Relaxed structures: HgB4O7

In HgB4O7, one B atom in 16 (site 2 of 2) was replaced by Al or Si. All runs used one cell of 48 atoms, in which the atoms and the lattice relaxed.

HgB4O7 (Pmn21), relaxed in r2SCAN:
{"group": "Pmn2_1", "cell": {"a": 10.678, "b": 4.39, "c": 4.194}, "sites": [["B", "4b", 0.1204, 0.6734, 0.4884], ["B", "4b", 0.249, 0.8259, 0.9668], ["Hg", "2a", 0, 0.1802, 0.9961], ["O", "2a", 0, 0.7739, 0.3796], ["O", "4b", 0.1343, 0.7287, 0.8271], ["O", "4b", 0.1399, 0.3536, 0.4142], ["O", "4b", 0.2227, 0.8646, 0.3233]]}

HgB4O7 (Pmn21), relaxed in PBEsol:
{"group": "Pmn2_1", "cell": {"a": 10.688, "b": 4.39, "c": 4.191}, "sites": [["B", "4b", 0.1204, 0.6737, 0.4876], ["B", "4b", 0.249, 0.8267, 0.967], ["Hg", "2a", 0, 0.1773, 0.9984], ["O", "2a", 0, 0.774, 0.378], ["O", "4b", 0.1339, 0.7296, 0.8274], ["O", "4b", 0.1396, 0.353, 0.4138], ["O", "4b", 0.2227, 0.8641, 0.3236]]}

HgB4O7 (Pmn21), relaxed in r2SCAN+SOC:
{"group": "Pmn2_1", "cell": {"a": 10.678, "b": 4.39, "c": 4.193}, "sites": [["B", "4b", 0.1204, 0.6734, 0.4883], ["B", "4b", 0.249, 0.826, 0.9667], ["Hg", "2a", 0, 0.1796, 0.9975], ["O", "2a", 0, 0.7738, 0.3794], ["O", "4b", 0.1342, 0.7288, 0.827], ["O", "4b", 0.1399, 0.3536, 0.4139], ["O", "4b", 0.2227, 0.8646, 0.3232]]}

Si substituting for B (site 2 of 2) in HgB4O7 (Pmn21), 1 in 16, relaxed in r2SCAN:
48
Lattice="0.0116 4.4617 4.2565 -0.0056 -4.4483 4.2425 10.8389 0.0209 0.0076" pbc="T T T"
O 3.029 -0.669 0.831
O 7.79 -0.552 0.761
Hg 5.546 0.775 2.205
B 1.25 1.489 2.242
B 9.505 1.475 2.172
B 2.714 -0.809 2.341
B 8.12 -0.761 2.256
O 9.29 -1.576 2.442
O 1.546 -1.618 2.528
O 10.803 1.106 2.693
O 3.957 -1.19 2.909
O 6.903 -1.183 2.869
O 2.362 0.565 2.898
O 8.454 0.591 2.884
Hg 10.765 -0.773 4.22
Hg 10.702 3.588 4.248
B 4.183 -1.365 4.32
B 6.755 -1.413 4.301
B 4.17 2.928 4.276
B 6.742 3.032 4.288
Si 2.702 -3.66 4.388
B 8.137 -3.643 4.394
B 2.69 0.78 4.388
B 8.16 0.795 4.384
O 6.97 -2.817 4.606
O 3.891 1.555 4.567
O 7.006 1.629 4.572
O 4.011 -2.785 4.666
O 5.465 -0.932 4.739
O 5.428 3.369 4.768
O 1.344 -3.163 5.047
O 9.367 -3.246 4.998
O 3.041 -0.587 5.021
O 7.818 -0.548 5.007
O 1.473 1.226 4.968
O 9.384 1.195 4.991
Hg 5.52 0.874 6.341
B 1.261 1.487 6.357
B 9.532 1.472 6.412
B 2.737 -0.808 6.494
B 8.101 -0.73 6.516
O 9.247 -1.572 6.711
O 1.571 -1.587 6.777
O 10.838 1.073 6.852
O 3.959 -1.143 7.141
O 6.868 -1.113 7.118
O 2.378 0.59 7.052
O 8.46 0.62 7.139

Si substituting for B (site 2 of 2) in HgB4O7 (Pmn21), 1 in 16, relaxed in PBEsol:
48
Lattice="0.0164 4.4602 4.2533 -0.0048 -4.4472 4.2396 10.8479 0.0259 0.0148" pbc="T T T"
O 3.034 -0.68 0.834
O 7.796 -0.552 0.764
Hg 5.554 0.759 2.205
B 1.257 1.484 2.247
B 9.516 1.475 2.179
B 2.715 -0.81 2.344
B 8.13 -0.754 2.257
O 9.305 -1.57 2.443
O 1.542 -1.615 2.534
O 10.814 1.114 2.71
O 3.964 -1.193 2.911
O 6.909 -1.18 2.871
O 2.367 0.566 2.894
O 8.463 0.595 2.885
Hg 10.774 -0.757 4.212
Hg 10.716 3.607 4.224
B 4.189 -1.361 4.326
B 6.764 -1.409 4.307
B 4.174 2.938 4.285
B 6.749 3.038 4.293
Si 2.708 -3.657 4.389
B 8.145 -3.644 4.395
B 2.698 0.779 4.384
B 8.169 0.795 4.382
O 6.979 -2.815 4.616
O 3.906 1.552 4.556
O 7.01 1.629 4.571
O 4.026 -2.784 4.68
O 5.473 -0.926 4.745
O 5.437 3.374 4.782
O 9.386 -3.254 4.998
O 1.337 -3.168 5.046
O 3.047 -0.585 5.018
O 7.826 -0.545 5.008
O 1.478 1.231 4.961
O 9.397 1.196 4.99
Hg 5.526 0.868 6.326
B 1.268 1.484 6.356
B 9.544 1.473 6.414
B 2.742 -0.799 6.493
B 8.109 -0.721 6.514
O 9.257 -1.567 6.71
O 1.577 -1.586 6.781
O 10.85 1.071 6.857
O 2.377 0.595 7.04
O 3.971 -1.12 7.143
O 6.87 -1.102 7.117
O 8.471 0.626 7.138

Si substituting for B (site 2 of 2) in HgB4O7 (Pmn21), 1 in 16, relaxed in r2SCAN+SOC:
48
Lattice="0.0121 4.4617 4.2558 -0.0062 -4.4476 4.2411 10.8391 0.0223 0.0075" pbc="T T T"
O 3.029 -0.668 0.832
O 7.789 -0.55 0.761
Hg 5.547 0.77 2.195
B 1.251 1.49 2.242
B 9.505 1.477 2.171
B 2.714 -0.807 2.341
B 8.119 -0.758 2.255
O 9.288 -1.576 2.442
O 1.547 -1.617 2.53
O 10.804 1.105 2.691
O 3.958 -1.187 2.91
O 6.901 -1.178 2.868
O 2.361 0.567 2.899
O 8.454 0.593 2.883
Hg 10.765 -0.769 4.207
Hg 10.705 3.596 4.241
B 4.183 -1.363 4.32
B 6.754 -1.411 4.3
B 4.17 2.927 4.276
B 6.743 3.032 4.287
Si 2.702 -3.658 4.388
B 8.136 -3.642 4.392
B 2.689 0.78 4.389
B 8.162 0.796 4.383
O 6.969 -2.815 4.604
O 3.891 1.555 4.569
O 7.008 1.63 4.574
O 4.012 -2.783 4.666
O 5.465 -0.93 4.74
O 5.428 3.368 4.767
O 1.345 -3.158 5.046
O 9.366 -3.244 4.996
O 3.041 -0.587 5.02
O 7.818 -0.548 5.006
O 1.472 1.226 4.968
O 9.386 1.193 4.99
Hg 5.521 0.872 6.334
B 1.261 1.487 6.356
B 9.533 1.473 6.411
B 2.736 -0.807 6.494
B 8.102 -0.729 6.515
O 9.248 -1.57 6.71
O 1.568 -1.585 6.778
O 10.839 1.077 6.852
O 3.957 -1.145 7.14
O 6.868 -1.113 7.116
O 2.377 0.59 7.051
O 8.46 0.621 7.137
